La4Ni8AgPdSb6 (I-42m)

This crystal was derived from La2Ni4AuSb3 (P-4m2) by replacing 50% of the Au by Ag in an ordered pattern, then replacing Au by Pd.

We optimised the atoms and lattice with plane-wave r2SCAN in VASP, keeping the symmetry. We then ran BEEF-vdW (VASP) on the result. For comparison we relaxed it with PBEsol (VASP) and the machine-learned potential SevenNet-0.

Computing times, on virtual CPUs of a shared Intel Xeon server
Method | k-points | One run
r2SCAN (VASP) | 5×5×5 | not given
PBEsol (VASP) | 5×5×5 | not given
BEEF-vdW (VASP) | 5×5×5 | not given
SevenNet-0 | n/a | under 1 s on 1 CPU
PBEsol+DMFT (w2dynamics) | 6×6×6 | 18 min on 16 CPUs
One run is the wall time to compute the 20-atom cell from scratch, at fixed geometry with those k-points, plus any analysis of its bands, orbitals and charges, which differs between methods. DMFT's k-points and times are for primitive cells, which can have fewer atoms, and one run covers its bands and all the iterations of its loop.

The properties listed below are for a state with no moment on Ni. BEEF-vdW is a GGA with nonlocal correlation for dispersion forces, fitted with surface chemistry in mind. The density of states is a broadened average over interpolated bands, and can be 20% or more from the value at the Fermi level itself.

The crystal is tetragonal (I-42m). Its primitive cell in extended XYZ format, in Å:
20
Lattice="-4.3995 4.3995 0 -4.3995 -4.3995 0 4.3995 0 10.1123" pbc="T T T"
Ni 0 0 0
Ni -4.399 0 0
Ni -2.2 2.2 10.093
Ni -2.2 2.2 0.019
Ni -0.032 2.2 6.331
Ni 0.032 -2.2 6.331
Ni -6.599 -0.032 3.781
Ni -2.2 0.032 3.781
Sb 0 0 5.056
Sb -4.399 0 5.056
Sb 0.02 2.2 8.82
Sb -0.02 -2.2 8.82
Sb -6.599 0.02 1.292
Sb -2.2 -0.02 1.292
La -4.426 -2.2 2.492
La -4.373 2.2 2.492
La 2.2 -0.026 7.62
La -2.2 0.026 7.62
Ag -2.2 -2.2 5.056
Pd -2.2 2.2 5.056

Method | Formation energy (eV/atom) | Volume per atom (Å³) | Density of states within 0.4 eV of E_F (states/eV per atom)
r2SCAN | −0.700 | 19.57 | 0.58
PBEsol | −0.674 | 19.03 | 0.61
SevenNet-0 | −0.637 | 19.79 | n/a
BEEF-vdW | n/a | n/a | 0.63

It has no band gap in r2SCAN, and the states at the Fermi level are mainly Ni d. Dynamical mean-field theory (PBEsol+DMFT in w2dynamics; U = 8.5 eV and J = 0.93 eV on Ni d; U = 5.1 eV and J = 0.7 eV on Pd d; a static U of 2 eV on Sb p; no 4f states) describes the paramagnet at 600 K. Such results depend on U and J, and some true Mott insulators stay metals. The paramagnet is a Fermi liquid. It has a mass enhancement of 1.3 and no large unscreened d moment.

At 0 K, SevenNet-0 finds it unstable, with imaginary vibration at the zone centre (down to 28i cm⁻¹).